Relaxed structures: Sn4As3

In Sn4As3, one Sn atom in 16 (3-fold site) was replaced by Ga, Cd or In. All runs used one cell of 28 atoms, in which the atoms and the lattice relaxed.

Ga substituting for Sn (3-fold site) in Sn4As3 (R-3m), 1 in 16, relaxed in PBE:
{"group": "R3m", "cell": {"a": 8.24, "c": 36.662}, "sites": [["As", "3a", 0, 0, 0.4292], ["As", "3a", 0, 0, 0.5683], ["As", "3a", 0, 0, 0.9991], ["As", "9b", 0.167, 0.334, 0.9037], ["As", "9b", 0.1679, 0.3358, 0.3338], ["As", "9b", 0.1721, 0.3442, 0.7645], ["Ga", "3a", 0, 0, 0.1342], ["Sn", "3a", 0, 0, 0.2905], ["Sn", "3a", 0, 0, 0.715], ["Sn", "3a", 0, 0, 0.8648], ["Sn", "9b", 0.0003, 0.5001, 0.1352], ["Sn", "9b", 0.0039, 0.5019, 0.7111], ["Sn", "9b", 0.0056, 0.5028, 0.2883], ["Sn", "9b", 0.0087, 0.5044, 0.863]]}

Cd substituting for Sn (3-fold site) in Sn4As3 (R-3m), 1 in 16, relaxed in PBE:
{"group": "R3m", "cell": {"a": 8.251, "c": 36.84}, "sites": [["As", "3a", 0, 0, 0.0707], ["As", "3a", 0, 0, 0.5004], ["As", "3a", 0, 0, 0.9317], ["As", "9b", 0.0019, 0.5009, 0.5002], ["As", "9b", 0.167, 0.3339, 0.2628], ["As", "9b", 0.1678, 0.3356, 0.4048], ["Cd", "3a", 0, 0, 0.3643], ["Sn", "3a", 0, 0, 0.209], ["Sn", "3a", 0, 0, 0.6352], ["Sn", "3a", 0, 0, 0.7839], ["Sn", "9b", 0.0018, 0.5009, 0.3651], ["Sn", "9b", 0.1671, 0.3343, 0.1218], ["Sn", "9b", 0.1679, 0.3359, 0.544], ["Sn", "9b", 0.1707, 0.3415, 0.9695]]}

In substituting for Sn (3-fold site) in Sn4As3 (R-3m), 1 in 16, relaxed in PBE:
{"group": "R3m", "cell": {"a": 8.272, "c": 36.846}, "sites": [["As", "3a", 0, 0, 0.4295], ["As", "3a", 0, 0, 0.5694], ["As", "3a", 0, 0, 0.9999], ["As", "9b", 0.0008, 0.5004, 0.5703], ["As", "9b", 0.0029, 0.5015, 0.4289], ["As", "9b", 0.1668, 0.3337, 0.3331], ["In", "3a", 0, 0, 0.1357], ["Sn", "3a", 0, 0, 0.2902], ["Sn", "3a", 0, 0, 0.7139], ["Sn", "3a", 0, 0, 0.8647], ["Sn", "9b", 0.0005, 0.5003, 0.7113], ["Sn", "9b", 0.0018, 0.5009, 0.2893], ["Sn", "9b", 0.0046, 0.5023, 0.8644], ["Sn", "9b", 0.1671, 0.3342, 0.4684]]}
